Relaxed structures: MoSeS

Biaxial strain was applied to MoSeS in the (0001) plane. Positive strain is tensile. Indices refer to the conventional cell of the ordered crystal (P-3m1). The atoms and the rest of the lattice relaxed, so that the only stress is the imposed one.

MoSeS (P-3m1), relaxed in PBE+D3(BJ) (VASP):
{"group": "P-3m1", "cell": {"a": 3.212, "c": 12.411}, "sites": [["Mo", "2d", "1/3", "2/3", 0.7599], ["S", "2d", "1/3", "2/3", 0.1168], ["Se", "2d", "1/3", "2/3", 0.378]]}

MoSeS (P-3m1), +1.2% biaxial strain in the (0001) plane, relaxed in PBE+D3(BJ) (VASP):
{"group": "P-3m1", "cell": {"a": 3.25, "c": 12.356}, "sites": [["Mo", "2d", "1/3", "2/3", 0.7598], ["S", "2d", "1/3", "2/3", 0.1173], ["Se", "2d", "1/3", "2/3", 0.3776]]}

MoSeS (P-3m1), +2.4% biaxial strain in the (0001) plane, relaxed in PBE+D3(BJ) (VASP):
{"group": "P-3m1", "cell": {"a": 3.289, "c": 12.303}, "sites": [["Mo", "2d", "1/3", "2/3", 0.7597], ["S", "2d", "1/3", "2/3", 0.1179], ["Se", "2d", "1/3", "2/3", 0.3771]]}

MoSeS (P-3m1), +3.6% biaxial strain in the (0001) plane, relaxed in PBE+D3(BJ) (VASP):
{"group": "P-3m1", "cell": {"a": 3.327, "c": 12.25}, "sites": [["Mo", "2d", "1/3", "2/3", 0.7596], ["S", "2d", "1/3", "2/3", 0.1184], ["Se", "2d", "1/3", "2/3", 0.3768]]}

MoSeS (P-3m1), +3.6% biaxial strain in the (0001) plane, other dimensions held, relaxed in PBE+D3(BJ) (VASP):
{"group": "P-3m1", "cell": {"a": 3.327, "c": 12.411}, "sites": [["Mo", "2d", "1/3", "2/3", 0.7594], ["S", "2d", "1/3", "2/3", 0.12], ["Se", "2d", "1/3", "2/3", 0.3754]]}
